Relaxed structures: SrMgPtGa2

Films of SrMgPtGa2 with (100) faces were cut to different thicknesses. Each has the bulk's composition, and bare surfaces. Indices refer to the conventional cell of the ordered crystal (Imm2). On the tetragonal axes of the simpler crystal in which Ga and Pt aren't told apart, (100) is of the type {100}. The in-plane lattice was held at the bulk's, and all atoms relaxed.

SrMgPtGa2 (Imm2), relaxed in PBEsol:
{"group": "Imm2", "cell": {"a": 4.345, "b": 4.347, "c": 11.126}, "sites": [["Ga", "2a", 0, 0, 0.6067], ["Ga", "2b", 0, 0.5, 0.7568], ["Mg", "2b", 0, 0.5, 0.2549], ["Pt", "2a", 0, 0, 0.3845], ["Sr", "2a", 0, 0, 0.0006]]}

The (100) surface of SrMgPtGa2 (Imm2), 4.4 Å film, relaxed in r2SCAN:
10
Lattice="4.3995 0 0 0 11.1074 0 0 0 15.1755" pbc="T T F"
Mg 4.398 8.733 5.643
Ga 2.198 10.438 6.248
Sr 2.198 4.832 6.489
Ga 2.198 7.98 7.427
Pt 4.398 6.855 7.48
Pt 2.198 1.301 7.696
Ga 4.398 2.426 7.749
Sr 4.398 10.386 8.687
Ga 4.398 4.885 8.927
Mg 2.198 3.179 9.532

The (100) surface of SrMgPtGa2 (Imm2), 4.4 Å film, relaxed in PBEsol:
10
Lattice="4.3446 0 0 0 11.1259 0 0 0 15.1755" pbc="T T F"
Mg 4.343 8.704 5.65
Ga 2.171 10.448 6.217
Sr 2.171 4.878 6.532
Pt 4.343 6.859 7.521
Ga 2.171 8.014 7.492
Pt 2.171 1.296 7.654
Ga 4.343 2.451 7.684
Sr 4.343 10.441 8.644
Ga 4.343 4.885 8.958
Mg 2.171 3.142 9.526

The (100) surface of SrMgPtGa2 (Imm2), 6.5 Å film, relaxed in r2SCAN:
15
Lattice="4.3995 0 0 0 11.1074 0 0 0 17.3511" pbc="T T F"
Pt 2.198 1.395 6.478
Ga 4.397 2.616 6.472
Sr 2.198 5.385 6.608
Ga 2.198 10.06 6.61
Mg 4.397 8.383 6.659
Sr 4.397 0.133 8.676
Mg 2.198 2.651 8.676
Ga 4.397 4.249 8.676
Pt 4.397 6.732 8.676
Ga 2.198 8.196 8.676
Sr 2.198 5.385 10.743
Mg 4.397 8.383 10.692
Ga 2.198 10.06 10.741
Pt 2.198 1.395 10.873
Ga 4.397 2.616 10.879

The (100) surface of SrMgPtGa2 (Imm2), 6.5 Å film, relaxed in PBEsol:
15
Lattice="4.3446 0 0 0 11.1259 0 0 0 17.3511" pbc="T T F"
Pt 2.17 1.387 6.486
Ga 4.343 2.622 6.482
Ga 2.17 10.083 6.616
Sr 2.17 5.405 6.65
Mg 4.343 8.386 6.65
Sr 4.343 0.134 8.676
Mg 2.17 2.661 8.676
Ga 4.343 4.259 8.676
Pt 4.343 6.737 8.676
Ga 2.17 8.21 8.676
Sr 2.17 5.405 10.701
Mg 4.343 8.386 10.701
Ga 2.17 10.083 10.735
Pt 2.17 1.387 10.865
Ga 4.343 2.622 10.869

The (100) surface of SrMgPtGa2 (Imm2), 8.7 Å film, relaxed in r2SCAN:
20
Lattice="4.3995 0 0 0 11.1074 0 0 0 19.5266" pbc="T T F"
Mg 4.397 8.405 6.345
Sr 2.197 5.289 6.547
Ga 2.197 10.107 6.461
Pt 2.197 1.436 6.626
Ga 4.397 2.611 6.606
Pt 4.397 6.813 8.411
Ga 2.197 8.24 8.532
Sr 4.397 0.017 8.713
Ga 4.397 4.34 8.727
Mg 2.197 2.649 8.898
Mg 4.397 8.203 10.629
Sr 2.197 5.571 10.814
Ga 2.197 9.893 10.8
Ga 4.397 2.687 10.995
Pt 2.197 1.259 11.115
Pt 4.397 6.99 12.9
Ga 2.197 8.164 12.921
Sr 4.397 10.843 12.979
Ga 4.397 4.553 13.066
Mg 2.197 2.852 13.182

The (100) surface of SrMgPtGa2 (Imm2), 8.7 Å film, relaxed in PBEsol:
20
Lattice="4.3446 0 0 0 11.1259 0 0 0 19.5266" pbc="T T F"
Mg 4.342 8.397 6.346
Ga 2.17 10.142 6.457
Pt 2.17 1.444 6.642
Ga 4.342 2.64 6.639
Sr 2.17 5.292 6.608
Pt 4.342 6.803 8.412
Ga 2.17 8.24 8.524
Sr 4.342 0.029 8.694
Ga 4.342 4.346 8.784
Mg 2.17 2.656 8.919
Mg 4.342 8.219 10.608
Ga 2.17 9.909 10.743
Sr 2.17 5.592 10.832
Ga 4.342 2.677 11.003
Pt 2.17 1.24 11.115
Pt 4.342 7.007 12.884
Ga 2.17 8.203 12.888
Sr 4.342 10.855 12.918
Ga 4.342 4.579 13.07
Mg 2.17 2.835 13.181
